Trigonal Ti2ZrSe4Te2 from first principles

Ti2ZrSe4Te2 was modelled from Hf2ZrSe4Te2 (P-3m1; itself made from HfSe2 by substitution) by replacing Hf by Ti.

Structure relaxed by r2SCAN+D3(BJ) in the program VASP. Also run on that structure: the hybrid HSE06+D3(BJ) (VASP) and LDA (GPAW). Relaxed separately: rev-vdW-DF2 (VASP).

Computing times, on virtual CPUs of a shared Intel Xeon server
Method | k-points | One run
r2SCAN+D3(BJ) (VASP) | 9×9×2 | not given
r2SCAN+D3(BJ) (GPAW) | 9×9×2 | 3.2 min on 4 CPUs
rev-vdW-DF2 (VASP) | 9×9×2 | not given
LDA (GPAW) | 9×9×2 | 2.3 min on 2 CPUs
r2SCAN (VASP) | 9×9×2 | not given
HSE06+D3(BJ) (VASP) | 8×8×2 | not given
PBEsol+DMFT (w2dynamics) | 10×10×2 | not given
One run is the wall time to compute the 9-atom cell from scratch, at fixed geometry with those k-points, plus any analysis of its bands, orbitals and charges, which differs between methods. HSE06+D3(BJ) (VASP) takes its exact exchange from every second k-point along each axis. DMFT's k-points and times are for primitive cells, which can have fewer atoms, and one run covers its bands and all the iterations of its loop.

HSE06+D3(BJ) tends to make a metal's bands too wide and its moments too large, so a GGA is often nearer to measurement. The density of states is a broadened average over interpolated bands, and can be 20% or more from the value at the Fermi level itself.

data_Ti2ZrSe4Te2
_symmetry_space_group_name_H-M 'P-3m1'
_symmetry_Int_Tables_number 164
_cell_length_a 3.703
_cell_length_b 3.703
_cell_length_c 18.976
_cell_angle_alpha 90
_cell_angle_beta 90
_cell_angle_gamma 120
loop_
_atom_site_label
_atom_site_fract_x
_atom_site_fract_y
_atom_site_fract_z
Se1 0.6667 0.3333 0.2426
Se2 0.3333 0.6667 0.0846
Zr1 0 0 0
Te1 0.3333 0.6667 0.4096
Ti1 0 0 0.3148

Property | r2SCAN+D3(BJ) | HSE06+D3(BJ) | rev-vdW-DF2 | LDA
Formation energy (eV/atom) | −1.236 | n/a | −1.077 | n/a
Volume per atom (Å³) | 25.04 | n/a | 24.69 | n/a
Density of states at E_F (states/eV per atom) | 0.26 | 0.15 | 0.34 | 0.33

It has no band gap in r2SCAN+D3(BJ), and the states at the Fermi level are mainly Ti d. It has none in HSE06+D3(BJ) either. VdW-DF2 in the program VASP disagrees on the volume per atom, giving 28.48 Å³. Dynamical mean-field theory (PBEsol+DMFT in w2dynamics; U = 3.7 eV and J = 0.57 eV on Ti d; a static U of 3 eV on Se p and 2 eV on Te p) describes the paramagnet at 600 K. Such results depend on U and J, and some true Mott insulators stay metals. The paramagnet is a Fermi liquid. It has a mass enhancement of 1.1 and no large unscreened d moment.